Relaxed structures: Pb5S3Se2

Films of Pb5S3Se2 with (110) faces were cut to different thicknesses. Each has the bulk's composition, and bare surfaces. Indices refer to the conventional cell of the ordered crystal (I4/mmm). On the cubic axes of the simpler crystal in which S and Se aren't told apart, (110) is of the type {100}. The in-plane lattice was held at the bulk's, and all atoms relaxed.

Pb5S3Se2 (I4/mmm), relaxed in PBEsol:
{"group": "I4/mmm", "cell": {"a": 4.235, "c": 29.899}, "sites": [["Pb", "2a", 0, 0, 0], ["Pb", "4e", 0, 0, 0.1975], ["Pb", "4e", 0, 0, 0.4021], ["S", "2b", 0, 0, 0.5], ["S", "4e", 0, 0, 0.0985], ["Se", "4e", 0, 0, 0.3004]]}

Pb5S3Se2 (I4/mmm), relaxed in r2SCAN:
{"group": "I4/mmm", "cell": {"a": 4.287, "c": 30.264}, "sites": [["Pb", "2a", 0, 0, 0], ["Pb", "4e", 0, 0, 0.1975], ["Pb", "4e", 0, 0, 0.4021], ["S", "2b", 0, 0, 0.5], ["S", "4e", 0, 0, 0.0985], ["Se", "4e", 0, 0, 0.3006]]}

Pb5S3Se2 (I4/mmm), relaxed in r2SCAN+rVV10:
{"group": "I4/mmm", "cell": {"a": 4.262, "c": 30.091}, "sites": [["Pb", "2a", 0, 0, 0], ["Pb", "4e", 0, 0, 0.1975], ["Pb", "4e", 0, 0, 0.4021], ["S", "2b", 0, 0, 0.5], ["S", "4e", 0, 0, 0.0985], ["Se", "4e", 0, 0, 0.3004]]}

The (110) surface of Pb5S3Se2 (I4/mmm), 6.0 Å film, relaxed in HSE06:
20
Lattice="6.0565 0 0 -3.0282 15.1159 0 0 0 15.9945" pbc="T T F"
Pb 3.028 0 6.585
Pb 0 2.957 6.593
Se 0 6.038 6.633
Pb 3.028 5.975 6.58
Pb 0 9.141 6.58
Se 3.028 9.078 6.633
Pb 3.028 12.159 6.593
S 0 0 6.765
S 3.028 2.984 6.755
S 0 12.132 6.755
S 3.028 0 9.23
S 0 2.984 9.239
S 3.028 12.132 9.239
Pb 0 0 9.409
Pb 3.028 2.957 9.401
Pb 0 5.975 9.415
Se 3.028 6.038 9.362
Se 0 9.078 9.362
Pb 3.028 9.141 9.415
Pb 0 12.159 9.401

The (110) surface of Pb5S3Se2 (I4/mmm), 6.0 Å film, relaxed in PBEsol:
20
Lattice="5.9886 0 0 -2.9943 14.9496 0 0 0 15.9945" pbc="T T F"
Pb 2.994 0 6.598
Pb 0 2.927 6.603
Pb 2.994 5.909 6.606
Se 0 5.976 6.602
Pb 0 9.041 6.606
Se 2.994 8.973 6.602
Pb 2.994 12.022 6.603
S 0 0 6.742
S 2.994 2.953 6.736
S 0 11.996 6.736
S 2.994 0 9.252
S 0 2.953 9.259
S 2.994 11.996 9.259
Pb 0 0 9.397
Pb 2.994 2.927 9.391
Pb 0 5.909 9.389
Se 2.994 5.976 9.393
Se 0 8.973 9.393
Pb 2.994 9.041 9.389
Pb 0 12.022 9.391

The (110) surface of Pb5S3Se2 (I4/mmm), 6.0 Å film, relaxed in r2SCAN:
20
Lattice="6.0621 0 0 -3.031 15.1317 0 0 0 15.9945" pbc="T T F"
Pb 3.031 0 6.571
Pb 0 2.96 6.578
Se 0 6.044 6.649
Pb 3.031 5.98 6.56
Se 3.031 9.088 6.649
Pb 0 9.151 6.56
Pb 3.031 12.171 6.578
S 0 0 6.772
S 3.031 2.987 6.763
S 0 12.144 6.763
S 3.031 0 9.222
S 0 2.987 9.232
S 3.031 12.144 9.232
Se 3.031 6.044 9.346
Se 0 9.088 9.346
Pb 0 0 9.423
Pb 3.031 2.96 9.416
Pb 0 5.98 9.434
Pb 3.031 9.151 9.434
Pb 0 12.171 9.416

The (110) surface of Pb5S3Se2 (I4/mmm), 9.0 Å film, relaxed in HSE06:
30
Lattice="6.0565 0 0 -3.0282 15.1159 0 0 0 18.9889" pbc="T T F"
Pb 3.028 5.943 6.535
Se 0 6.026 6.49
Se 3.028 9.09 6.49
Pb 0 9.172 6.535
S 0 0 6.612
Pb 3.028 0 6.64
Pb 0 2.956 6.644
S 3.028 2.98 6.608
S 0 12.136 6.608
Pb 3.028 12.16 6.644
Pb 0 0 9.494
S 3.028 0 9.494
S 0 2.991 9.494
Pb 3.028 2.982 9.494
Pb 0 6.009 9.494
Se 3.028 6.039 9.494
Se 0 9.076 9.494
Pb 3.028 9.107 9.494
Pb 0 12.134 9.494
S 3.028 12.125 9.494
Pb 3.028 0 12.349
Pb 0 2.956 12.345
Pb 3.028 12.16 12.345
S 0 0 12.377
S 3.028 2.98 12.381
S 0 12.136 12.381
Pb 3.028 5.943 12.454
Se 0 6.026 12.499
Se 3.028 9.09 12.499
Pb 0 9.172 12.454

The (110) surface of Pb5S3Se2 (I4/mmm), 9.0 Å film, relaxed in PBEsol:
30
Lattice="5.9886 0 0 -2.9943 14.9496 0 0 0 18.9889" pbc="T T F"
Se 0 5.97 6.513
Se 2.994 8.979 6.513
S 0 0 6.629
S 2.994 2.946 6.628
Pb 2.994 5.887 6.559
Pb 0 9.063 6.559
S 0 12.004 6.628
Pb 2.994 0 6.661
Pb 0 2.924 6.666
Pb 2.994 12.025 6.666
Pb 0 0 9.494
S 2.994 0 9.494
Pb 2.994 2.948 9.494
S 0 2.959 9.494
Pb 0 5.938 9.494
Se 2.994 5.976 9.494
Se 0 8.973 9.494
Pb 2.994 9.012 9.494
Pb 0 12.001 9.494
S 2.994 11.991 9.494
Pb 2.994 0 12.328
Pb 0 2.924 12.323
Pb 2.994 12.025 12.323
S 0 0 12.36
S 2.994 2.946 12.361
Pb 2.994 5.887 12.43
Pb 0 9.063 12.43
S 0 12.004 12.361
Se 0 5.97 12.476
Se 2.994 8.979 12.476

The (110) surface of Pb5S3Se2 (I4/mmm), 9.0 Å film, relaxed in r2SCAN:
30
Lattice="6.0621 0 0 -3.031 15.1317 0 0 0 18.9889" pbc="T T F"
Se 0 6.035 6.488
Pb 3.031 5.954 6.53
Se 3.031 9.096 6.488
Pb 0 9.177 6.53
S 0 0 6.609
Pb 3.031 0 6.634
Pb 0 2.959 6.638
S 3.031 2.982 6.606
S 0 12.15 6.606
Pb 3.031 12.173 6.638
Pb 0 0 9.494
S 3.031 0 9.494
S 0 2.994 9.494
Pb 3.031 2.984 9.494
Pb 0 6.014 9.494
Se 3.031 6.046 9.494
Se 0 9.086 9.494
Pb 3.031 9.118 9.494
Pb 0 12.148 9.494
S 3.031 12.137 9.494
S 0 0 12.38
Pb 3.031 0 12.355
Pb 0 2.959 12.351
S 3.031 2.982 12.383
S 0 12.15 12.383
Pb 3.031 12.173 12.351
Se 0 6.035 12.501
Pb 3.031 5.954 12.459
Se 3.031 9.096 12.501
Pb 0 9.177 12.459

The (110) surface of Pb5S3Se2 (I4/mmm), 12.0 Å film, relaxed in HSE06:
40
Lattice="6.0565 0 0 -3.0282 15.1159 0 0 0 21.9834" pbc="T T F"
Se 0 6.044 6.436
Se 3.028 9.072 6.436
Pb 3.028 0 6.488
Pb 0 2.962 6.491
Pb 3.028 5.984 6.452
Pb 0 9.132 6.452
Pb 3.028 12.154 6.491
S 0 0 6.615
S 3.028 2.986 6.612
S 0 12.13 6.612
S 3.028 0 9.168
S 0 2.988 9.173
S 3.028 12.128 9.173
Pb 0 0 9.299
Pb 3.028 2.961 9.297
Pb 0 5.98 9.287
Se 3.028 6.044 9.282
Se 0 9.072 9.282
Pb 3.028 9.136 9.287
Pb 0 12.155 9.297
Pb 3.028 0 12.684
Pb 0 2.961 12.686
Se 0 6.044 12.702
Pb 3.028 5.98 12.696
Pb 0 9.136 12.696
Se 3.028 9.072 12.702
Pb 3.028 12.155 12.686
S 0 0 12.815
S 3.028 2.988 12.811
S 0 12.128 12.811
S 3.028 0 15.368
S 0 2.986 15.372
S 3.028 12.13 15.372
Pb 0 0 15.495
Pb 3.028 2.962 15.492
Pb 0 5.984 15.532
Se 3.028 6.044 15.548
Se 0 9.072 15.548
Pb 3.028 9.132 15.532
Pb 0 12.154 15.492

The (110) surface of Pb5S3Se2 (I4/mmm), 12.0 Å film, relaxed in PBEsol:
40
Lattice="5.9886 0 0 -2.9943 14.9496 0 0 0 21.9834" pbc="T T F"
Pb 2.994 5.909 6.547
Se 0 5.98 6.483
Pb 0 9.04 6.547
Se 2.994 8.97 6.483
Pb 2.994 0 6.618
Pb 0 2.928 6.614
Pb 2.994 12.022 6.614
S 0 0 6.691
S 2.994 2.954 6.688
S 0 11.996 6.688
S 2.994 0 9.326
S 0 2.958 9.324
S 2.994 11.992 9.324
Pb 0 0 9.415
Pb 2.994 2.937 9.412
Pb 0 5.917 9.359
Se 2.994 5.982 9.395
Se 0 8.967 9.395
Pb 2.994 9.033 9.359
Pb 0 12.012 9.412
Pb 2.994 0 12.568
Pb 0 2.937 12.572
Pb 2.994 5.917 12.624
Se 0 5.982 12.588
Pb 0 9.033 12.624
Se 2.994 8.967 12.588
Pb 2.994 12.012 12.572
S 0 0 12.657
S 2.994 2.958 12.66
S 0 11.992 12.66
S 2.994 0 15.293
S 0 2.954 15.296
S 2.994 11.996 15.296
Pb 0 0 15.366
Pb 2.994 2.928 15.37
Pb 0 5.909 15.436
Pb 2.994 9.04 15.436
Pb 0 12.022 15.37
Se 2.994 5.98 15.5
Se 0 8.97 15.5

The (110) surface of Pb5S3Se2 (I4/mmm), 12.0 Å film, relaxed in r2SCAN:
40
Lattice="6.0621 0 0 -3.031 15.1317 0 0 0 21.9834" pbc="T T F"
Se 0 6.05 6.45
Se 3.031 9.082 6.45
Pb 3.031 0 6.5
Pb 0 2.964 6.502
Pb 3.031 5.987 6.452
Pb 0 9.145 6.452
Pb 3.031 12.168 6.502
S 0 0 6.641
S 3.031 2.989 6.634
S 0 12.143 6.634
S 3.031 0 9.193
S 0 2.992 9.198
S 3.031 12.14 9.198
Pb 0 0 9.34
Pb 3.031 2.966 9.336
Pb 0 5.986 9.314
Se 3.031 6.05 9.293
Se 0 9.081 9.293
Pb 3.031 9.145 9.314
Pb 0 12.166 9.336
Pb 3.031 0 12.643
Pb 0 2.966 12.647
Pb 3.031 12.166 12.647
Pb 3.031 5.986 12.67
Se 0 6.05 12.691
Pb 0 9.145 12.67
Se 3.031 9.081 12.691
S 0 0 12.791
S 3.031 2.992 12.785
S 0 12.14 12.785
S 3.031 0 15.343
S 0 2.989 15.349
S 3.031 12.143 15.349
Pb 0 0 15.483
Pb 3.031 2.964 15.481
Pb 0 5.987 15.532
Se 3.031 6.05 15.533
Se 0 9.082 15.533
Pb 3.031 9.145 15.532
Pb 0 12.168 15.481

The (110) surface of Pb5S3Se2 (I4/mmm), 12.0 Å film, relaxed in r2SCAN+rVV10:
40
Lattice="6.0274 0 0 -3.0137 15.045 0 0 0 21.9834" pbc="T T F"
Pb 3.014 0 6.545
Pb 0 2.947 6.546
Se 0 6.017 6.486
Pb 3.014 5.95 6.486
Se 3.014 9.028 6.486
Pb 0 9.095 6.486
Pb 3.014 12.098 6.546
S 0 0 6.685
S 3.014 2.973 6.678
S 0 12.072 6.678
S 3.014 0 9.244
S 0 2.976 9.248
S 3.014 12.069 9.248
Se 3.014 6.018 9.331
Se 0 9.027 9.331
Pb 0 0 9.393
Pb 3.014 2.952 9.388
Pb 0 5.954 9.354
Pb 3.014 9.091 9.354
Pb 0 12.093 9.388
Pb 3.014 0 12.591
Pb 0 2.952 12.595
Pb 3.014 5.954 12.63
Pb 0 9.091 12.63
Pb 3.014 12.093 12.595
S 0 0 12.74
S 3.014 2.976 12.735
Se 0 6.018 12.652
Se 3.014 9.027 12.652
S 0 12.069 12.735
S 3.014 0 15.298
S 0 2.973 15.305
S 3.014 12.072 15.305
Pb 0 0 15.439
Pb 3.014 2.947 15.437
Pb 0 12.098 15.437
Pb 0 5.95 15.498
Se 3.014 6.017 15.498
Se 0 9.028 15.498
Pb 3.014 9.095 15.498
